Relaxed structures from a DFT study of InP (F-43m) with Se on 3.7% of the P sites (7.3×10²⁰ cm⁻³); periodic array of neutral dopants, at the undoped r2SCAN+rVV10 lattice

They can include metastable forms, forms that only their symmetry keeps from distorting, and reference structures, such as a clean host or a free molecule. Many lattices were held, and may come from another functional.

A doped cell (In27P26Se), relaxed in r2SCAN on the undoped crystal's lattice:
{"group": "F-43m", "cell": {"a": 17.657}, "sites": [["In", "4a", 0, 0, 0], ["In", "16e", 0.1617, 0.1617, 0.3383], ["In", "16e", 0.1666, 0.1666, 0.6666], ["In", "24f", 0, 0, 0.3336], ["In", "48h", 0.0008, 0.1668, 0.8332], ["P", "16e", 0.0832, 0.0832, 0.9168], ["P", "16e", 0.0833, 0.0833, 0.5833], ["P", "24g", 0.0836, 0.25, 0.75], ["P", "48h", 0.0827, 0.0827, 0.2491], ["Se", "4c", 0.25, 0.25, 0.25]]}
